Tetragonal Ge4S3Se from first principles

Ge4S3Se was modelled from Pb4S3Se (P4/mmm; itself made from PbS by substitution) by replacing Pb by Ge.

The geometry is from r2SCAN (VASP, 500 eV cutoff) under symmetry constraints. Single-point runs followed with the hybrid r2SCANh (VASP). Values from PBEsol (VASP) and the machine-learned potential MACE-MPA-0 follow a separate relaxation.

Computing times, on virtual CPUs of a shared Intel Xeon server
Method | k-points | One run
r2SCAN (VASP) | 7×7×3 | not given
r2SCAN (GPAW) | 7×7×3 | 86 s on 4 CPUs
PBEsol (VASP) | 7×7×3 | not given
SCAN (GPAW) | 7×7×3 | 96 s on 2 CPUs
MGGAC (VASP) | 7×7×3 | not given
r2SCANh (VASP) | 4×4×2 | not given
MACE-MPA-0 | n/a | under 1 s on 1 CPU
One run is the wall time to compute the 8-atom cell from scratch, at fixed geometry with those k-points, plus any analysis of its bands, orbitals and charges, which differs between methods.

A machine-learned potential finds that this structure, once disturbed, distorts and gains at least 28 meV per atom. The formation energy's elemental references include the S8 molecule. r2SCANh is a global hybrid on r2SCAN.

The crystal is tetragonal (P4/mmm). Its primitive cell in extended XYZ format, in Å:
8
Lattice="3.8575 0 0 0 3.8575 0 0 0 10.8842" pbc="T T T"
S 0 0 2.748
S 1.929 1.929 5.442
S 0 0 8.136
Se 1.929 1.929 0
Ge 0 0 0
Ge 1.929 1.929 2.785
Ge 0 0 5.442
Ge 1.929 1.929 8.099

Property | Method and value
Band gap (eV) | r2SCAN gives 0.00, r2SCANh gives 0.19, PBEsol gives 0.00
Formation energy (eV/atom) | r2SCAN gives −0.137, PBEsol gives −0.254, MACE-MPA-0 gives −0.200
Volume per atom (Å³) | r2SCAN gives 20.24, PBEsol gives 19.67, MACE-MPA-0 gives 20.93
Highest TO phonon at Γ (cm⁻¹) | PBEsol gives 225, MACE-MPA-0 gives 222

It has no band gap in r2SCAN.

The polar vibrations of monochalcogenides of Ge, Sn or Pb are sensitive to the pseudopotential, the basis and, with a narrow gap or none, the k-mesh. Under one functional, two programs can differ on them by tens of cm⁻¹, and even on whether the cell is stable, so a difference between methods needn't come from the functional. At 0 K, PBEsol finds it unstable, with imaginary vibration at the zone centre (down to 101i cm⁻¹).